CaRu2TiO6 (R32)

This crystal was derived from SrAl2HfO6 (R32; itself made from LaAlO3 by substitution) by replacing Sr by Ca, then replacing Al by Ru, then replacing Hf by Ti.

PBE: plane-wave DFT (VASP), gave the structure
MACE-MPA-0: machine-learned potential, relaxed for itself

Computing times, on virtual CPUs of a shared server
Method | k-points | One run
PBE (VASP) | 7×7×7 | 4.9 min on 2 CPUs
MACE-MPA-0 | n/a | under 1 s on 1 CPU
One run is the wall time to compute the 10-atom cell from scratch, at fixed geometry with those k-points, plus any analysis of its bands, orbitals and charges, which differs between methods.

A machine-learned potential finds that this structure, once disturbed, distorts and gains at least 120 meV per atom. The density of states is a broadened average over interpolated bands, and can be 20% or more from the value at the Fermi level itself. PBE often misses the gap of magnetic compounds like this one. Bulk CaRu2TiO6 was computed with parallel spins. At its relaxed geometry under PBE, one antiparallel start ends within 15 meV per magnetic atom, so the true order is left open.

The crystal is trigonal (R32). Its primitive cell in POSCAR format:
CaRu2TiO6
1.0
2.754 1.59 4.2229
-2.754 1.59 4.2229
0 -3.18 4.2229
O Ru Ca Ti
6 2 1 1
Direct
0.6502 0 0.3498
0 0.3498 0.6502
0.3498 0.6502 0
0.8944 0.5 0.1056
0.1056 0.8944 0.5
0.5 0.1056 0.8944
0.7511 0.7511 0.7511
0.2489 0.2489 0.2489
0.5 0.5 0.5
0 0 0

Method | Formation energy (eV/atom) | Spin moment per atom (μB) | Volume per atom (Å³) | Density of states at E_F (states/eV per atom)
PBE | −1.724 | 0.18 | 11.10 | 0.60
MACE-MPA-0 | −1.833 | n/a | 11.06 | n/a

It has no band gap in PBE, and the states at the Fermi level are mainly Ru d.

At 0 K, MACE-MPA-0 finds it unstable, with imaginary vibration at the zone centre (down to 300i cm⁻¹).